Relaxed structures: Nb2AsP

The amount of Si in Nb2AsP was varied, by putting it in place of one P atom in cells of 36 and 20 atoms. In each cell the atoms and the lattice relaxed.

Si substituting for P in Nb2AsP (Imm2), 11.1% Si, relaxed in PBEsol (VASP):
{"group": "Imm2", "cell": {"a": 10.106, "b": 10.208, "c": 11.438}, "sites": [["As", "2a", 0, 0, 0.666], ["As", "4c", 0.1665, 0.5, 0.1676], ["As", "4d", 0, 0.3341, 0.6646], ["As", "8e", 0.1658, 0.1667, 0.1656], ["Nb", "2a", 0, 0, 0.0784], ["Nb", "2b", 0, 0.5, 0.8375], ["Nb", "4c", 0.1661, 0, 0.3381], ["Nb", "4c", 0.1687, 0.5, 0.5805], ["Nb", "4d", 0, 0.167, 0.8382], ["Nb", "4d", 0, 0.3341, 0.0795], ["Nb", "8e", 0.1667, 0.1666, 0.5792], ["Nb", "8e", 0.1697, 0.3309, 0.3377], ["P", "4c", 0.1669, 0, 0.9153], ["P", "4d", 0, 0.1682, 0.4154], ["P", "8e", 0.166, 0.3345, 0.9157], ["Si", "2b", 0, 0.5, 0.4141]]}

Si substituting for P in Nb2AsP (Imm2), 20% Si, relaxed in PBEsol (VASP):
20
Lattice="-3.405 -6.7558 0 6.8096 -3.3777 0 -1.7023 5.0667 5.7165" pbc="T T T"
Nb 1.729 -8.477 0.049
Nb -1.729 -5.035 0.049
Nb 5.107 -5.067 0.058
Nb 1.727 -5.034 0.051
Nb 1.678 -1.721 0.051
Si 0 -6.756 0.92
P 3.38 -6.75 0.938
P -0.011 -3.388 0.943
P 3.416 -3.368 0.943
P 0.025 -0.006 0.938
Nb 3.403 -5.065 2.808
Nb -0.006 -5.048 2.828
Nb 0.002 -1.69 2.808
Nb 3.411 -1.708 2.828
Nb 0 1.689 2.81
As -1.709 -3.365 3.821
As 1.702 -3.378 3.794
As -1.695 -0.013 3.821
As 1.716 -0.002 3.786
As 5.094 0.002 3.786
